Relaxed structures: SrNbNO2

In SrNbNO2, every Sr atom was replaced by Ca or Ba. Each began in the structure of SrNbNO2, and the atoms and the lattice relaxed within its symmetry.

SrNbNO2 (P4mm), relaxed in HSE06 (VASP):
{"group": "P4mm", "cell": {"a": 3.912, "c": 4.581}, "sites": [["N", "1b", 0.5, 0.5, 0.8906], ["Nb", "1b", 0.5, 0.5, 0.5008], ["O", "2c", 0, 0.5, 0.4028], ["Sr", "1a", 0, 0, 0.0235]]}

CaNbNO2 (P4mm), relaxed in PBEsol (Quantum ESPRESSO):
{"group": "P4mm", "cell": {"a": 3.819, "c": 4.595}, "sites": [["Ca", "1a", 0, 0, 0.0585], ["N", "1b", 0.5, 0.5, 0.8956], ["Nb", "1b", 0.5, 0.5, 0.5025], ["O", "2c", 0, 0.5, 0.3819]]}

BaNbNO2 (P4mm), relaxed in HSE06 (VASP):
{"group": "P4mm", "cell": {"a": 4.021, "c": 4.511}, "sites": [["Ba", "1a", 0, 0, 0.9882], ["N", "1b", 0.5, 0.5, 0.8919], ["Nb", "1b", 0.5, 0.5, 0.4973], ["O", "2c", 0, 0.5, 0.4215]]}

BaNbNO2 (P4mm), relaxed in PBEsol (Quantum ESPRESSO):
{"group": "P4mm", "cell": {"a": 4.043, "c": 4.355}, "sites": [["Ba", "1a", 0, 0, 0.9737], ["N", "1b", 0.5, 0.5, 0.9069], ["Nb", "1b", 0.5, 0.5, 0.4893], ["O", "2c", 0, 0.5, 0.4252]]}

BaNbNO2 (P4mm), held on the lattice of SrNbNO2, relaxed in HSE06 (VASP):
{"group": "P4mm", "cell": {"a": 3.913, "c": 4.573}, "sites": [["Ba", "1a", 0, 0, 0.9926], ["N", "1b", 0.5, 0.5, 0.8917], ["Nb", "1b", 0.5, 0.5, 0.5017], ["O", "2c", 0, 0.5, 0.4172]]}

BaNbNO2 (P4mm), held on the lattice of SrNbNO2, relaxed in PBEsol (Quantum ESPRESSO):
{"group": "P4mm", "cell": {"a": 3.941, "c": 4.373}, "sites": [["Ba", "1a", 0, 0, 0.9754], ["N", "1b", 0.5, 0.5, 0.9088], ["Nb", "1b", 0.5, 0.5, 0.4925], ["O", "2c", 0, 0.5, 0.4219]]}

BaNbNO2 (P4mm), held on the lattice of SrNbNO2, relaxed in r2SCAN (VASP):
{"group": "P4mm", "cell": {"a": 3.943, "c": 4.499}, "sites": [["Ba", "1a", 0, 0, 0.9848], ["N", "1b", 0.5, 0.5, 0.8988], ["Nb", "1b", 0.5, 0.5, 0.4983], ["O", "2c", 0, 0.5, 0.4193]]}
